Relaxed structures: Mo3Fe3Sn2

A uniaxial stress strained Mo3Fe3Sn2 along [001]. Positive strain is tensile. Indices refer to the conventional cell of the ordered crystal (Amm2). On the hexagonal axes of the simpler crystal in which Fe and Mo aren't told apart, [001] is of the type <10-10>. The atoms and the rest of the lattice relaxed, so that the only stress is the imposed one.

Mo3Fe3Sn2 (Amm2), -2.4% uniaxial strain along [001], spin-polarized, relaxed in PBEsol (GPAW):
{"group": "Amm2", "cell": {"a": 4.493, "b": 5.561, "c": 9.629}, "sites": [["Fe", "2a", 0, 0, 0.152], ["Fe", "4e", 0.5, 0.2222, 0.0807], ["Mo", "2b", 0.5, 0, 0.8431], ["Mo", "4d", 0, 0.2386, 0.9242], ["Sn", "2a", 0, 0, 0.6649], ["Sn", "2b", 0.5, 0, 0.33]]}

Mo3Fe3Sn2 (Amm2), -1.2% uniaxial strain along [001], spin-polarized, relaxed in PBEsol (GPAW):
{"group": "Amm2", "cell": {"a": 4.48, "b": 5.532, "c": 9.747}, "sites": [["Fe", "2a", 0, 0, 0.1512], ["Fe", "4e", 0.5, 0.2225, 0.0802], ["Mo", "2b", 0.5, 0, 0.8436], ["Mo", "4d", 0, 0.2393, 0.9254], ["Sn", "2a", 0, 0, 0.6662], ["Sn", "2b", 0.5, 0, 0.328]]}

Mo3Fe3Sn2 (Amm2), +1.2% uniaxial strain along [001], spin-polarized, relaxed in PBEsol (GPAW):
{"group": "Amm2", "cell": {"a": 4.449, "b": 5.488, "c": 9.984}, "sites": [["Fe", "2a", 0, 0, 0.149], ["Fe", "4e", 0.5, 0.2228, 0.0793], ["Mo", "2b", 0.5, 0, 0.8449], ["Mo", "4d", 0, 0.2408, 0.9276], ["Sn", "2a", 0, 0, 0.6683], ["Sn", "2b", 0.5, 0, 0.324]]}

Mo3Fe3Sn2 (Amm2), +2.4% uniaxial strain along [001], spin-polarized, relaxed in PBEsol (GPAW):
{"group": "Amm2", "cell": {"a": 4.431, "b": 5.47, "c": 10.102}, "sites": [["Fe", "2a", 0, 0, 0.1476], ["Fe", "4e", 0.5, 0.2231, 0.0789], ["Mo", "2b", 0.5, 0, 0.8458], ["Mo", "4d", 0, 0.2417, 0.9288], ["Sn", "2a", 0, 0, 0.6694], ["Sn", "2b", 0.5, 0, 0.322]]}

Mo3Fe3Sn2 (Amm2), +2.4% uniaxial strain along [001], other dimensions held, spin-polarized, relaxed in PBEsol (GPAW):
{"group": "Amm2", "cell": {"a": 4.466, "b": 5.508, "c": 10.102}, "sites": [["Fe", "2a", 0, 0, 0.1473], ["Fe", "4e", 0.5, 0.2213, 0.0788], ["Mo", "2b", 0.5, 0, 0.8462], ["Mo", "4d", 0, 0.2402, 0.9283], ["Sn", "2a", 0, 0, 0.6688], ["Sn", "2b", 0.5, 0, 0.3235]]}
